Relaxed structures: Ga4P3Sb

In Ga4P3Sb, every Sb atom was replaced by N or Bi. Each began in the structure of Ga4P3Sb, and the atoms and the lattice relaxed within its symmetry.

Ga4P3Sb (R3m), relaxed in r2SCAN:
{"group": "R3m", "cell": {"a": 3.973, "c": 39.075}, "sites": [["Ga", "3a", 0, 0, 0.2482], ["Ga", "3a", 0, 0, 0.5018], ["Ga", "3a", 0, 0, 0.7555], ["Ga", "3a", 0, 0, 0.9939], ["P", "3a", 0, 0, 0.1876], ["P", "3a", 0, 0, 0.4412], ["P", "3a", 0, 0, 0.9338], ["Sb", "3a", 0, 0, 0.688]]}

Ga4P3N (R3m), relaxed in r2SCAN:
{"group": "R3m", "cell": {"a": 3.706, "c": 36.274}, "sites": [["Ga", "3a", 0, 0, 0.2579], ["Ga", "3a", 0, 0, 0.5026], ["Ga", "3a", 0, 0, 0.7477], ["Ga", "3a", 0, 0, 0.9929], ["N", "3a", 0, 0, 0.3117], ["P", "3a", 0, 0, 0.0577], ["P", "3a", 0, 0, 0.5671], ["P", "3a", 0, 0, 0.8123]]}

Ga4P3N (R3m), relaxed in PBEsol:
{"group": "R3m", "cell": {"a": 3.697, "c": 36.247}, "sites": [["Ga", "3a", 0, 0, 0.258], ["Ga", "3a", 0, 0, 0.5027], ["Ga", "3a", 0, 0, 0.7477], ["Ga", "3a", 0, 0, 0.9927], ["N", "3a", 0, 0, 0.3119], ["P", "3a", 0, 0, 0.0576], ["P", "3a", 0, 0, 0.5671], ["P", "3a", 0, 0, 0.8123]]}

Ga4P3Bi (R3m), relaxed in PBEsol:
{"group": "R3m", "cell": {"a": 3.976, "c": 39.729}, "sites": [["Bi", "3a", 0, 0, 0.6891], ["Ga", "3a", 0, 0, 0.247], ["Ga", "3a", 0, 0, 0.5025], ["Ga", "3a", 0, 0, 0.7582], ["Ga", "3a", 0, 0, 0.9909], ["P", "3a", 0, 0, 0.1874], ["P", "3a", 0, 0, 0.4427], ["P", "3a", 0, 0, 0.9322]]}
